Relaxed structures: CaSiO3

In CaSiO3, one Ca atom in 6 (site 2 of 2) was replaced by Zr, Hf or Ta. All runs used one cell of 30 atoms, in which the atoms and the lattice relaxed.

Zr substituting for Ca (site 2 of 2) in CaSiO3 (C2/c), 1 in 6, spin-polarized, relaxed in HSE06:
30
Lattice="5.8845 -3.3891 -0.0029 5.9032 3.4212 -0.0048 -3.8084 -0.0134 9.8509" pbc="T T T"
Ca 2.961 1.686 0.012
Ca 6.933 1.783 -0.006
O 7.06 -0.65 0.985
O 4.914 3.018 1.04
O 2.742 -0.616 1.099
O 4.928 -1.001 2.394
Si 6.454 -0.328 2.423
Si 3.416 -0.308 2.5
O 3.636 1.339 2.527
O 6.267 1.322 2.452
Si 4.957 2.343 2.475
O 7.053 -0.698 3.849
O 2.848 -0.667 3.945
O -0.89 -0.349 3.888
Ca 1.025 -1.684 4.92
Zr 4.96 -1.665 4.916
Ca 2.962 1.763 4.933
O 3.06 -2.989 5.926
O 5.145 0.654 5.903
O 0.841 0.711 6.025
Si 3.054 -2.31 7.362
O 1.722 -1.318 7.362
O 4.402 -1.332 7.432
Si 1.501 0.327 7.417
Si 4.566 0.325 7.351
O 3.033 0.966 7.363
O 3.026 -3.041 8.768
O 5.191 0.731 8.75
O 0.959 0.631 8.885
Ca 1.071 -1.791 9.833

Zr substituting for Ca (site 2 of 2) in CaSiO3 (C2/c), 1 in 6, spin-polarized, relaxed in PBEsol:
30
Lattice="5.8103 -3.275 -0.0082 5.8818 3.3981 -0.0041 -3.7813 -0.0339 9.9138" pbc="T T T"
Ca 2.973 1.704 0.016
Ca 6.875 1.787 0.017
O 2.728 -0.553 1.046
O 7.009 -0.576 0.998
O 4.876 3 1.035
O 4.887 -1.001 2.398
Si 3.373 -0.293 2.485
Si 6.403 -0.291 2.456
O 6.239 1.372 2.511
Si 4.906 2.377 2.505
O 3.577 1.364 2.572
O 2.794 -0.729 3.916
O 6.974 -0.676 3.907
O -0.939 -0.259 3.917
Ca 6.909 1.699 4.932
Zr 4.874 -1.545 4.959
Ca 2.98 1.685 4.964
O 3.044 -2.918 5.924
O 5.213 0.634 5.986
O 0.805 0.855 6.072
O 1.654 -1.254 7.338
Si 2.995 -2.253 7.384
Si 4.558 0.346 7.422
O 3.034 1.023 7.377
O 4.387 -1.321 7.486
Si 1.483 0.402 7.451
O 2.91 -2.961 8.811
O 5.139 0.737 8.857
O 0.995 0.655 8.961
Ca 1.053 -1.715 9.869

Zr substituting for Ca (site 2 of 2) in CaSiO3 (C2/c), 1 in 6, spin-polarized, relaxed in r2SCAN:
30
Lattice="5.8587 -3.3656 -0.0061 5.8824 3.4065 -0.0082 -3.7988 -0.0163 9.8648" pbc="T T T"
Ca 2.952 1.686 0.008
Ca 6.895 1.766 -0.007
O 7.024 -0.644 0.977
O 4.902 3.019 1.037
O 2.73 -0.619 1.083
O 4.905 -1.003 2.404
Si 6.431 -0.326 2.425
Si 3.392 -0.305 2.491
O 3.612 1.341 2.513
O 6.248 1.325 2.455
Si 4.936 2.346 2.474
O 2.815 -0.657 3.936
O 7.04 -0.693 3.851
O -0.899 -0.341 3.898
Ca 1.024 -1.687 4.925
Zr 4.926 -1.638 4.921
Ca 2.965 1.732 4.935
O 3.037 -2.983 5.928
O 5.136 0.661 5.919
O 0.827 0.722 6.031
Si 3.034 -2.306 7.369
O 1.702 -1.312 7.368
O 4.388 -1.332 7.436
Si 1.486 0.335 7.425
Si 4.552 0.328 7.367
O 3.021 0.972 7.373
O 3.007 -3.031 8.78
O 5.173 0.721 8.773
O 0.953 0.634 8.901
Ca 1.069 -1.763 9.844

Hf substituting for Ca (site 2 of 2) in CaSiO3 (C2/c), 1 in 6, spin-polarized, relaxed in HSE06:
30
Lattice="5.8118 -3.2515 -0.0124 5.9016 3.4076 0.0128 -3.7763 -0.0138 10.0564" pbc="T T T"
Ca 3.059 1.766 0.064
Ca 6.91 1.819 0.054
O 2.731 -0.452 1.057
O 7.158 -0.451 1.085
O 4.819 3.001 1.136
O 4.944 -0.914 2.246
Si 3.419 -0.311 2.49
Si 6.43 -0.228 2.479
O 6.227 1.418 2.6
Si 4.881 2.383 2.599
O 3.589 1.334 2.723
O 2.867 -1.008 3.813
O 6.924 -0.679 3.937
O -0.983 -0.21 3.961
Hf 4.875 -1.476 5.023
Ca 6.945 1.677 5.013
Ca 2.979 1.789 5.045
O 3.159 -2.832 6.058
O 5.45 0.441 6.238
O 0.761 0.955 6.2
O 3.084 1.034 7.341
O 1.654 -1.177 7.358
Si 2.951 -2.204 7.52
Si 1.525 0.467 7.517
Si 4.574 0.326 7.564
O 4.284 -1.283 7.859
O 2.682 -3.001 8.86
O 1.09 0.709 9.037
O 5.093 0.855 8.974
Ca 1.005 -1.684 9.974

Hf substituting for Ca (site 2 of 2) in CaSiO3 (C2/c), 1 in 6, spin-polarized, relaxed in PBEsol:
30
Lattice="5.821 -3.2633 -0.0246 5.8959 3.3931 -0.0105 -3.808 -0.0217 10.0004" pbc="T T T"
Ca 6.918 1.789 0.014
Ca 3.082 1.75 0.105
O 2.61 -0.421 1.116
O 7.215 -0.432 1.056
O 4.875 2.985 1.085
O 4.932 -0.873 2.062
Si 6.431 -0.25 2.439
Si 3.431 -0.282 2.485
O 6.272 1.414 2.624
Si 4.93 2.4 2.571
O 3.611 1.375 2.707
O 2.953 -0.88 3.916
O 6.93 -0.732 3.904
O -0.947 -0.158 3.956
Ca 6.98 1.561 4.948
Hf 4.873 -1.538 4.994
Ca 2.954 1.714 5.004
O 3.116 -2.89 5.963
O 5.264 0.432 6.052
O 0.716 0.969 6.156
O 1.601 -1.225 7.26
O 3.019 1.014 7.303
Si 2.933 -2.244 7.438
Si 4.513 0.286 7.485
Si 1.463 0.425 7.474
O 4.236 -1.31 7.91
O 2.611 -3.083 8.754
O 5.1 0.873 8.855
O 1.031 0.632 9.008
Ca 1.025 -1.729 9.853

Hf substituting for Ca (site 2 of 2) in CaSiO3 (C2/c), 1 in 6, spin-polarized, relaxed in r2SCAN:
30
Lattice="5.7876 -3.2217 -0.0165 5.8866 3.3936 -0.0024 -3.7801 -0.0358 10.0638" pbc="T T T"
Ca 3.036 1.754 0.043
Ca 6.876 1.805 0.043
O 2.705 -0.457 1.049
O 7.085 -0.476 1.053
O 4.823 2.996 1.108
O 4.903 -0.925 2.276
Si 3.383 -0.297 2.483
Si 6.397 -0.242 2.473
O 6.21 1.408 2.587
Si 4.872 2.386 2.576
O 3.57 1.35 2.69
O 2.823 -0.944 3.828
O 6.909 -0.688 3.928
O -0.975 -0.193 3.955
Hf 4.843 -1.464 5.027
Ca 2.981 1.715 5.037
Ca 6.918 1.672 5
O 3.117 -2.844 6.043
O 5.398 0.488 6.216
O 0.746 0.948 6.207
O 1.636 -1.186 7.371
O 3.058 1.032 7.375
Si 2.938 -2.212 7.507
Si 1.501 0.457 7.53
Si 4.556 0.331 7.563
O 4.291 -1.294 7.795
O 2.703 -2.987 8.869
O 5.084 0.82 8.984
O 1.062 0.691 9.052
Ca 1.014 -1.671 9.983

Ta substituting for Ca (site 2 of 2) in CaSiO3 (C2/c), 1 in 6, spin-polarized, relaxed in HSE06:
30
Lattice="5.8548 -3.3118 0.0037 5.907 3.4016 0.037 -3.7586 0.0203 9.9885" pbc="T T T"
Ca 3.079 1.74 0.12
Ca 6.946 1.783 0.071
O 7.264 -0.457 1.125
O 2.625 -0.422 1.137
O 4.845 2.984 1.171
O 4.945 -0.831 2.06
Si 3.436 -0.318 2.504
Si 6.44 -0.264 2.469
Si 4.924 2.359 2.63
O 6.263 1.386 2.652
O 3.63 1.321 2.786
O 2.971 -0.97 3.886
O 6.881 -0.763 3.929
O -0.942 -0.263 3.985
Ta 4.959 -1.599 5.017
Ca 6.942 1.752 5.025
Ca 2.929 1.858 5.028
O 3.247 -2.83 6.024
O 5.412 0.394 6.136
O 0.842 0.89 6.121
O 1.712 -1.214 7.32
O 3.121 1.001 7.265
Si 3.026 -2.227 7.493
Si 4.616 0.31 7.519
Si 1.57 0.434 7.469
O 4.281 -1.256 7.957
O 2.716 -3.085 8.784
O 5.163 0.922 8.884
O 1.12 0.692 8.98
Ca 1.083 -1.731 9.877

Ta substituting for Ca (site 2 of 2) in CaSiO3 (C2/c), 1 in 6, spin-polarized, relaxed in PBEsol:
30
Lattice="5.7841 -3.232 0.0029 5.8673 3.3755 0.0447 -3.7173 0.0149 10.0276" pbc="T T T"
Ca 3.081 1.736 0.135
Ca 6.885 1.769 0.099
O 2.565 -0.384 1.14
O 7.234 -0.4 1.157
O 4.842 2.958 1.152
O 4.9 -0.809 2.023
Si 3.395 -0.302 2.511
Si 6.386 -0.247 2.503
Si 4.887 2.382 2.644
O 6.234 1.409 2.729
O 3.577 1.35 2.806
O 2.943 -0.997 3.894
O 6.782 -0.808 3.968
O -0.938 -0.168 3.983
Ca 0.985 -1.52 5.021
Ta 4.877 -1.487 5.041
Ca 2.924 1.829 5.045
O 3.268 -2.774 6.023
O 5.439 0.397 6.179
O 0.776 0.902 6.151
O 1.669 -1.19 7.329
O 3.099 1.036 7.27
Si 2.999 -2.198 7.508
Si 1.544 0.465 7.504
Si 4.592 0.324 7.552
O 4.255 -1.241 8.028
O 2.646 -3.068 8.792
O 5.12 0.95 8.934
O 1.131 0.69 9.041
Ca 1.08 -1.681 9.883

Ta substituting for Ca (site 2 of 2) in CaSiO3 (C2/c), 1 in 6, spin-polarized, relaxed in r2SCAN:
30
Lattice="5.8114 -3.2615 -0.0022 5.8825 3.3839 0.0293 -3.7484 0.0065 10.0346" pbc="T T T"
Ca 3.081 1.751 0.107
Ca 6.898 1.772 0.075
O 2.605 -0.41 1.118
O 7.215 -0.448 1.122
O 4.842 2.987 1.163
O 4.913 -0.823 2.072
Si 3.402 -0.303 2.495
Si 6.407 -0.255 2.479
Si 4.9 2.372 2.629
O 6.238 1.396 2.662
O 3.6 1.338 2.772
O 2.926 -0.959 3.876
O 6.843 -0.754 3.945
O -0.945 -0.229 3.995
Ta 4.901 -1.539 5.038
Ca 6.909 1.743 5.038
Ca 2.938 1.799 5.042
O 3.208 -2.804 6.032
O 5.404 0.408 6.185
O 0.809 0.913 6.158
O 1.673 -1.199 7.344
O 3.099 1.01 7.304
Si 2.984 -2.22 7.512
Si 1.544 0.449 7.504
Si 4.59 0.311 7.561
O 4.248 -1.26 7.981
O 2.661 -3.079 8.801
O 5.132 0.901 8.941
O 1.108 0.691 9.026
Ca 1.074 -1.689 9.916
